Relaxed structures: Mn2NiS2Se

Biaxial strain was applied to Mn2NiS2Se in the (11-20) plane. Positive strain is tensile. The atoms and the rest of the lattice relaxed, so that the only stress is the imposed one.

Mn2NiS2Se (P3m1), -2% biaxial strain in the (11-20) plane, spin-polarized, relaxed in PBEsol (Quantum ESPRESSO):
{"group": "Cm", "cell": {"a": 5.928, "b": 3.547, "c": 8.387, "beta": 90.0}, "sites": [["Mn", "2a", 0.3322, 0, 0.6784], ["Mn", "2a", 0.4988, 0.5, 0.0152], ["Ni", "2a", 0.172, 0.5, 0.2967], ["S", "2a", 0.1673, 0.5, 0.8392], ["S", "2a", 0.3339, 0, 0.1759], ["Se", "2a", 0.4958, 0.5, 0.4946]]}

Mn2NiS2Se (P3m1), -1% biaxial strain in the (11-20) plane, spin-polarized, relaxed in PBEsol (Quantum ESPRESSO) (doubtful):
{"group": "Cm", "cell": {"a": 5.988, "b": 3.517, "c": 8.473, "beta": 90.0}, "sites": [["Mn", "2a", 0.3329, 0, 0.6777], ["Mn", "2a", 0.4994, 0.5, 0.0151], ["Ni", "2a", 0.1692, 0.5, 0.2985], ["S", "2a", 0.1671, 0.5, 0.8391], ["S", "2a", 0.3336, 0, 0.176], ["Se", "2a", 0.498, 0.5, 0.4938]]}

Mn2NiS2Se (P3m1), +1% biaxial strain in the (11-20) plane, spin-polarized, relaxed in PBEsol (Quantum ESPRESSO) (doubtful):
{"group": "Cm", "cell": {"a": 6.109, "b": 3.465, "c": 8.644, "beta": 90.0}, "sites": [["Mn", "2a", 0.1663, 0.5, 0.3236], ["Mn", "2a", 0.4991, 0.5, 0.9844], ["Ni", "2a", 0.3359, 0, 0.7003], ["S", "2a", 0.1669, 0.5, 0.8237], ["S", "2a", 0.3339, 0, 0.1613], ["Se", "2a", 0.4978, 0.5, 0.5067]]}

Mn2NiS2Se (P3m1), +2% biaxial strain in the (11-20) plane, spin-polarized, relaxed in PBEsol (Quantum ESPRESSO):
{"group": "Cm", "cell": {"a": 6.17, "b": 3.423, "c": 8.729, "beta": 90.0}, "sites": [["Mn", "2a", 0.0023, 0, 0.9825], ["Mn", "2a", 0.1554, 0.5, 0.3229], ["Ni", "2a", 0.3575, 0, 0.7081], ["S", "2a", 0.1795, 0.5, 0.8236], ["S", "2a", 0.3316, 0, 0.1607], ["Se", "2a", 0.4736, 0.5, 0.5021]]}

Mn2NiS2Se (P3m1), +2% biaxial strain in the (11-20) plane, other dimensions held, spin-polarized, relaxed in PBEsol (Quantum ESPRESSO) (doubtful):
{"group": "Cm", "cell": {"a": 6.17, "b": 3.492, "c": 8.729, "beta": 90.0}, "sites": [["Mn", "2a", 0.1667, 0.5, 0.3251], ["Mn", "2a", 0.4987, 0.5, 0.9831], ["Ni", "2a", 0.3358, 0, 0.6993], ["S", "2a", 0.1666, 0.5, 0.823], ["S", "2a", 0.334, 0, 0.1614], ["Se", "2a", 0.4983, 0.5, 0.5082]]}
